Relaxed structures: SnGe4SeTe4

One point defect at a time was put into SnGe4SeTe4: Sn-on-Ge antisite (site 1 of 4); Sn-on-Ge antisite (site 2 of 4); Ge vacancy (site 4 of 4). The perfect cell has 30 atoms. Its lattice was held, and the atoms relaxed.

SnGe4SeTe4 (Cm), relaxed in r2SCAN+rVV10:
{"group": "Cm", "cell": {"a": 7.239, "b": 4.18, "c": 18.238, "beta": 97.6}, "sites": [["Ge", "2a", 0.003, 0, 0.0067], ["Ge", "2a", 0.1031, 0.5, 0.8084], ["Ge", "2a", 0.2032, 0, 0.6098], ["Ge", "2a", 0.3037, 0.5, 0.4102], ["Se", "2a", 0.0988, 0, 0.2983], ["Sn", "2a", 0.4058, 0, 0.2185], ["Te", "2a", 0.196, 0.5, 0.0875], ["Te", "2a", 0.2962, 0, 0.8893], ["Te", "2a", 0.3965, 0.5, 0.6906], ["Te", "2a", 0.4971, 0, 0.4911]]}

A neutral Sn-on-Ge antisite (site 1 of 4) in SnGe4SeTe4 (Cm), 30-atom cell, relaxed in r2SCAN+rVV10:
30
Lattice="-6.2693 3.6196 0 6.2693 3.6196 0 -2.0898 -1.2065 -18.0775" pbc="T T T"
Ge -4.189 2.408 -17.986
Ge -0.006 2.409 -17.983
Ge 4.174 2.41 -17.983
Te -0.003 -0.001 -16.52
Te -2.091 3.619 -16.519
Te 2.087 3.617 -16.52
Sn -2.087 1.215 -14.201
Sn -4.171 4.824 -14.201
Sn -0.005 4.823 -14.194
Se -4.186 2.409 -12.748
Se 0.015 2.405 -12.748
Se 4.18 2.43 -12.748
Sn -2.09 3.619 -10.777
Ge 0 0 -10.609
Ge 2.09 3.62 -10.609
Te -2.089 1.123 -9.12
Te 2.018 1.249 -9.12
Te 0.075 4.869 -9.117
Ge -4.176 2.415 -7.01
Ge -0.003 2.418 -7.009
Ge -2.087 6.028 -7.009
Te 0.002 0.004 -5.552
Te 2.094 3.619 -5.552
Te -2.087 3.621 -5.533
Ge -2.091 1.21 -3.457
Ge -4.178 4.823 -3.457
Ge -0.006 4.823 -3.458
Te -4.179 2.414 -1.989
Te 0.001 2.414 -1.993
Te 4.181 2.414 -1.993

A neutral Sn-on-Ge antisite (site 1 of 4) in SnGe4SeTe4 (Cm), 30-atom cell, relaxed in rVV10:
30
Lattice="-6.4158 3.7041 0 6.4158 3.7041 0 -2.1386 -1.2347 -18.5298" pbc="T T T"
Ge -4.283 2.466 -18.407
Ge -0.003 2.467 -18.405
Ge 4.274 2.468 -18.405
Te -0.002 0 -16.916
Te -2.139 3.704 -16.92
Te 2.137 3.703 -16.916
Sn -2.136 1.243 -14.528
Sn -4.268 4.937 -14.528
Sn -0.005 4.936 -14.524
Se -4.292 2.461 -13.051
Se 0.022 2.458 -13.051
Se 4.279 2.494 -13.051
Sn -2.14 3.704 -11.042
Ge -0.001 -0.001 -10.909
Ge 2.137 3.703 -10.909
Te -2.139 1.144 -9.381
Te 2.06 1.28 -9.381
Te 0.08 4.985 -9.378
Ge -4.275 2.47 -7.199
Ge -0.002 2.472 -7.197
Ge -2.137 6.17 -7.197
Te 0.001 0.002 -5.713
Te -2.137 3.705 -5.696
Te 2.141 3.704 -5.713
Ge -2.14 1.239 -3.536
Ge -4.274 4.935 -3.536
Ge -0.006 4.935 -3.538
Te -4.278 2.469 -2.042
Te 0.001 2.469 -2.046
Te 4.278 2.47 -2.046

A neutral Sn-on-Ge antisite (site 2 of 4) in SnGe4SeTe4 (Cm), 30-atom cell, relaxed in r2SCAN+rVV10:
30
Lattice="-6.2693 3.6196 0 6.2693 3.6196 0 -2.0898 -1.2065 -18.0775" pbc="T T T"
Ge -4.182 2.415 -17.946
Ge 0.001 2.409 -17.946
Ge 4.172 2.409 -17.946
Te 0 0 -16.479
Te -2.09 3.619 -16.484
Te 2.089 3.62 -16.484
Sn -2.087 1.209 -14.155
Sn 2.086 1.204 -14.155
Sn 0.003 4.828 -14.155
Se -4.177 2.412 -12.711
Se 0 2.416 -12.711
Se 4.184 2.416 -12.704
Ge -0.026 -0.015 -10.736
Ge -2.093 3.642 -10.732
Ge 2.108 3.606 -10.732
Te -2.091 1.237 -9.271
Te 2.061 1.19 -9.268
Te 0.026 4.809 -9.271
Sn 4.18 2.413 -7.149
Ge -4.179 2.414 -7.01
Ge 0.002 2.413 -7.01
Te 0.077 0.045 -5.512
Te -2.088 3.535 -5.515
Te 2.018 3.663 -5.515
Ge -2.089 1.2 -3.417
Ge 2.094 1.209 -3.418
Ge -0.005 4.83 -3.417
Te -4.177 2.412 -1.961
Te 0.001 2.416 -1.961
Te 4.181 2.414 -1.94

A neutral Sn-on-Ge antisite (site 2 of 4) in SnGe4SeTe4 (Cm), 30-atom cell, relaxed in rVV10:
30
Lattice="-6.4158 3.7041 0 6.4158 3.7041 0 -2.1386 -1.2347 -18.5298" pbc="T T T"
Ge -4.279 2.474 -18.374
Ge 0.003 2.466 -18.374
Ge 4.271 2.466 -18.375
Te 0 0 -16.883
Te -2.138 3.704 -16.887
Te 2.139 3.705 -16.887
Sn -2.136 1.238 -14.491
Sn 2.135 1.233 -14.491
Sn 0.004 4.94 -14.491
Se -4.275 2.469 -13.018
Se 0.001 2.472 -13.018
Se 4.281 2.472 -13.017
Ge -0.025 -0.014 -11.01
Ge -2.141 3.726 -11.006
Ge 2.156 3.691 -11.006
Te 2.107 1.217 -9.513
Te -2.14 1.267 -9.515
Te 0.028 4.921 -9.515
Sn 4.277 2.47 -7.328
Ge -4.277 2.47 -7.2
Ge 0 2.469 -7.2
Te 0.08 0.046 -5.672
Te -2.138 3.615 -5.675
Te 2.062 3.749 -5.675
Ge -2.137 1.23 -3.502
Ge 2.141 1.236 -3.503
Ge -0.003 4.942 -3.502
Te -4.275 2.469 -2.018
Te 0 2.472 -2.018
Te 4.278 2.47 -2

A neutral Ge vacancy (site 4 of 4) in SnGe4SeTe4 (Cm), 30-atom cell, relaxed in r2SCAN+rVV10:
29
Lattice="-6.2693 3.6196 0 6.2693 3.6196 0 -2.0898 -1.2065 -18.0775" pbc="T T T"
Ge -4.175 2.424 -17.772
Ge 0.011 2.411 -17.772
Te 0.051 0.03 -16.359
Te -2.071 3.645 -16.423
Te 2.121 3.624 -16.423
Sn -2.107 1.233 -14.254
Sn 2.085 1.204 -14.262
Sn 0.014 4.798 -14.254
Se 0.021 2.373 -12.77
Se -4.204 2.451 -12.77
Se 4.23 2.442 -12.696
Ge -0.059 -0.034 -10.797
Ge -2.112 3.637 -10.736
Ge 2.094 3.591 -10.736
Te -2.097 1.201 -9.257
Te 2.082 1.202 -9.269
Te -0.008 4.822 -9.257
Ge -4.2 2.408 -7.07
Ge -0.015 2.398 -7.07
Ge 4.176 2.411 -7.082
Te -0.008 -0.005 -5.614
Te -2.095 3.616 -5.601
Te 2.084 3.617 -5.601
Ge -2.113 1.215 -3.384
Ge 2.114 1.22 -3.389
Ge -0.005 4.802 -3.384
Te -4.175 2.422 -1.93
Te 0.011 2.413 -1.93
Te 4.17 2.408 -1.919
